Relaxed structures: Nb2Mo5

Biaxial strain was applied to Nb2Mo5 in the (001) plane. Positive strain is tensile. Indices refer to the conventional cell of the ordered crystal (C2/m). On the cubic axes of the simpler crystal in which Nb and Mo aren't told apart, (001) is of the type {310}. The atoms and the rest of the lattice relaxed, so that the only stress is the imposed one.

Nb2Mo5 (C2/m), relaxed in HISS:
{"group": "C2/m", "cell": {"a": 10.063, "b": 3.167, "c": 7.077, "beta": 98.11}, "sites": [["Mo", "2a", 0, 0, 0], ["Mo", "4i", 0.148, 0, 0.4268], ["Mo", "4i", 0.2114, 0.5, 0.1404], ["Nb", "4i", 0.0705, 0.5, 0.7149]]}

Nb2Mo5 (C2/m), -3% biaxial strain in the (001) plane, relaxed in r2SCAN:
{"group": "C2/m", "cell": {"a": 9.803, "b": 3.094, "c": 7.313, "beta": 98.29}, "sites": [["Mo", "2a", 0, 0, 0], ["Mo", "4i", 0.1462, 0, 0.4278], ["Mo", "4i", 0.212, 0.5, 0.1408], ["Nb", "4i", 0.071, 0.5, 0.7153]]}

Nb2Mo5 (C2/m), -3% biaxial strain in the (001) plane, relaxed in PBEsol:
{"group": "C2/m", "cell": {"a": 9.732, "b": 3.07, "c": 7.262, "beta": 98.22}, "sites": [["Mo", "2a", 0, 0, 0], ["Mo", "4i", 0.1458, 0, 0.4279], ["Mo", "4i", 0.2123, 0.5, 0.1411], ["Nb", "4i", 0.071, 0.5, 0.7154]]}

Nb2Mo5 (C2/m), -3% biaxial strain in the (001) plane, relaxed in HSE06:
{"group": "C2/m", "cell": {"a": 9.768, "b": 3.077, "c": 7.265, "beta": 98.34}, "sites": [["Mo", "2a", 0, 0, 0], ["Mo", "4i", 0.1468, 0, 0.4275], ["Mo", "4i", 0.2116, 0.5, 0.1406], ["Nb", "4i", 0.0709, 0.5, 0.7153]]}

Nb2Mo5 (C2/m), -3% biaxial strain in the (001) plane, relaxed in HISS:
{"group": "C2/m", "cell": {"a": 9.762, "b": 3.072, "c": 7.261, "beta": 98.43}, "sites": [["Mo", "2a", 0, 0, 0], ["Mo", "4i", 0.1474, 0, 0.4274], ["Mo", "4i", 0.2111, 0.5, 0.1402], ["Nb", "4i", 0.071, 0.5, 0.7152]]}

Nb2Mo5 (C2/m), -1.5% biaxial strain in the (001) plane, relaxed in r2SCAN:
{"group": "C2/m", "cell": {"a": 9.954, "b": 3.142, "c": 7.215, "beta": 98.28}, "sites": [["Mo", "2a", 0, 0, 0], ["Mo", "4i", 0.1465, 0, 0.4275], ["Mo", "4i", 0.212, 0.5, 0.141], ["Nb", "4i", 0.0709, 0.5, 0.7152]]}

Nb2Mo5 (C2/m), -1.5% biaxial strain in the (001) plane, relaxed in PBEsol:
{"group": "C2/m", "cell": {"a": 9.883, "b": 3.118, "c": 7.166, "beta": 98.24}, "sites": [["Mo", "2a", 0, 0, 0], ["Mo", "4i", 0.146, 0, 0.4276], ["Mo", "4i", 0.2124, 0.5, 0.1414], ["Nb", "4i", 0.0709, 0.5, 0.7153]]}

Nb2Mo5 (C2/m), -1.5% biaxial strain in the (001) plane, relaxed in HSE06:
{"group": "C2/m", "cell": {"a": 9.919, "b": 3.124, "c": 7.176, "beta": 98.32}, "sites": [["Mo", "2a", 0, 0, 0], ["Mo", "4i", 0.1471, 0, 0.4273], ["Mo", "4i", 0.2116, 0.5, 0.1408], ["Nb", "4i", 0.0708, 0.5, 0.7152]]}

Nb2Mo5 (C2/m), -1.5% biaxial strain in the (001) plane, relaxed in HISS:
{"group": "C2/m", "cell": {"a": 9.912, "b": 3.119, "c": 7.16, "beta": 98.23}, "sites": [["Mo", "2a", 0, 0, 0], ["Mo", "4i", 0.1477, 0, 0.4271], ["Mo", "4i", 0.2113, 0.5, 0.1404], ["Nb", "4i", 0.0707, 0.5, 0.7151]]}

Nb2Mo5 (C2/m), +1.5% biaxial strain in the (001) plane, relaxed in r2SCAN:
{"group": "C2/m", "cell": {"a": 10.258, "b": 3.238, "c": 7.04, "beta": 97.89}, "sites": [["Mo", "2a", 0, 0, 0], ["Mo", "4i", 0.147, 0, 0.4268], ["Mo", "4i", 0.2122, 0.5, 0.1412], ["Nb", "4i", 0.0706, 0.5, 0.715]]}

Nb2Mo5 (C2/m), +1.5% biaxial strain in the (001) plane, relaxed in PBEsol:
{"group": "C2/m", "cell": {"a": 10.184, "b": 3.213, "c": 6.991, "beta": 97.97}, "sites": [["Mo", "2a", 0, 0, 0], ["Mo", "4i", 0.1466, 0, 0.4269], ["Mo", "4i", 0.2125, 0.5, 0.1416], ["Nb", "4i", 0.0707, 0.5, 0.7151]]}

Nb2Mo5 (C2/m), +1.5% biaxial strain in the (001) plane, relaxed in HSE06:
{"group": "C2/m", "cell": {"a": 10.221, "b": 3.22, "c": 7.005, "beta": 97.85}, "sites": [["Mo", "2a", 0, 0, 0], ["Mo", "4i", 0.1475, 0, 0.4266], ["Mo", "4i", 0.2119, 0.5, 0.141], ["Nb", "4i", 0.0704, 0.5, 0.7149]]}

Nb2Mo5 (C2/m), +1.5% biaxial strain in the (001) plane, relaxed in HISS:
{"group": "C2/m", "cell": {"a": 10.215, "b": 3.214, "c": 6.989, "beta": 97.73}, "sites": [["Mo", "2a", 0, 0, 0], ["Mo", "4i", 0.1482, 0, 0.4264], ["Mo", "4i", 0.2115, 0.5, 0.1405], ["Nb", "4i", 0.0702, 0.5, 0.7148]]}

Nb2Mo5 (C2/m), +3% biaxial strain in the (001) plane, relaxed in r2SCAN:
{"group": "C2/m", "cell": {"a": 10.41, "b": 3.285, "c": 6.954, "beta": 97.56}, "sites": [["Mo", "2a", 0, 0, 0], ["Mo", "4i", 0.1474, 0, 0.4264], ["Mo", "4i", 0.2123, 0.5, 0.1411], ["Nb", "4i", 0.0704, 0.5, 0.7148]]}

Nb2Mo5 (C2/m), +3% biaxial strain in the (001) plane, relaxed in PBEsol:
{"group": "C2/m", "cell": {"a": 10.335, "b": 3.26, "c": 6.906, "beta": 97.69}, "sites": [["Mo", "2a", 0, 0, 0], ["Mo", "4i", 0.1469, 0, 0.4266], ["Mo", "4i", 0.2126, 0.5, 0.1416], ["Nb", "4i", 0.0706, 0.5, 0.715]]}

Nb2Mo5 (C2/m), +3% biaxial strain in the (001) plane, relaxed in HSE06:
{"group": "C2/m", "cell": {"a": 10.373, "b": 3.267, "c": 6.919, "beta": 97.51}, "sites": [["Mo", "2a", 0, 0, 0], ["Mo", "4i", 0.1478, 0, 0.4261], ["Mo", "4i", 0.212, 0.5, 0.141], ["Nb", "4i", 0.0702, 0.5, 0.7147]]}

Nb2Mo5 (C2/m), +3% biaxial strain in the (001) plane, relaxed in HISS:
{"group": "C2/m", "cell": {"a": 10.366, "b": 3.262, "c": 6.9, "beta": 97.28}, "sites": [["Mo", "2a", 0, 0, 0], ["Mo", "4i", 0.1485, 0, 0.4259], ["Mo", "4i", 0.2116, 0.5, 0.1404], ["Nb", "4i", 0.07, 0.5, 0.7146]]}

Nb2Mo5 (C2/m), +3% biaxial strain in the (001) plane, other dimensions held, relaxed in r2SCAN:
{"group": "C2/m", "cell": {"a": 10.409, "b": 3.285, "c": 7.128, "beta": 98.35}, "sites": [["Mo", "2a", 0, 0, 0], ["Mo", "4i", 0.1476, 0, 0.4267], ["Mo", "4i", 0.212, 0.5, 0.1411], ["Nb", "4i", 0.0704, 0.5, 0.7151]]}

Nb2Mo5 (C2/m), +3% biaxial strain in the (001) plane, other dimensions held, relaxed in PBEsol:
{"group": "C2/m", "cell": {"a": 10.334, "b": 3.26, "c": 7.079, "beta": 98.37}, "sites": [["Mo", "2a", 0, 0, 0], ["Mo", "4i", 0.1471, 0, 0.4268], ["Mo", "4i", 0.2123, 0.5, 0.1415], ["Nb", "4i", 0.0706, 0.5, 0.7152]]}

Nb2Mo5 (C2/m), +3% biaxial strain in the (001) plane, other dimensions held, relaxed in HSE06:
{"group": "C2/m", "cell": {"a": 10.372, "b": 3.267, "c": 7.095, "beta": 98.38}, "sites": [["Mo", "2a", 0, 0, 0], ["Mo", "4i", 0.1481, 0, 0.4265], ["Mo", "4i", 0.2117, 0.5, 0.1409], ["Nb", "4i", 0.0703, 0.5, 0.7151]]}

Nb2Mo5 (C2/m), +3% biaxial strain in the (001) plane, other dimensions held, relaxed in HISS:
{"group": "C2/m", "cell": {"a": 10.365, "b": 3.262, "c": 7.082, "beta": 98.35}, "sites": [["Mo", "2a", 0, 0, 0], ["Mo", "4i", 0.1489, 0, 0.4262], ["Mo", "4i", 0.2112, 0.5, 0.1405], ["Nb", "4i", 0.0701, 0.5, 0.7149]]}
